Relaxed structures: TaNbO5

In TaNbO5, a fraction x of the Nb atoms was replaced by V. Every composition used one cell of 14 atoms with 2 of these sites, and the atoms and the lattice relaxed.

Ta2NbVO10 (Pm), relaxed in PBEsol (VASP):
{"group": "Pm", "cell": {"a": 5.576, "b": 3.498, "c": 11.859, "beta": 91.26}, "sites": [["Nb", "1b", 0.6441, 0.5, 0.6367], ["O", "1a", 0.2763, 0, 0.3692], ["O", "1a", 0.2821, 0, 0.8913], ["O", "1a", 0.7119, 0, 0.1185], ["O", "1a", 0.7683, 0, 0.6084], ["O", "1b", 0.1022, 0.5, 0.2391], ["O", "1b", 0.3929, 0.5, 0.7312], ["O", "1b", 0.471, 0.5, 0.4976], ["O", "1b", 0.6003, 0.5, 0.2775], ["O", "1b", 0.8932, 0.5, 0.7681], ["O", "1b", 0.9995, 0.5, 0.0036], ["Ta", "1b", 0.1577, 0.5, 0.86], ["Ta", "1b", 0.8441, 0.5, 0.1443], ["V", "1b", 0.3566, 0.5, 0.3545]]}
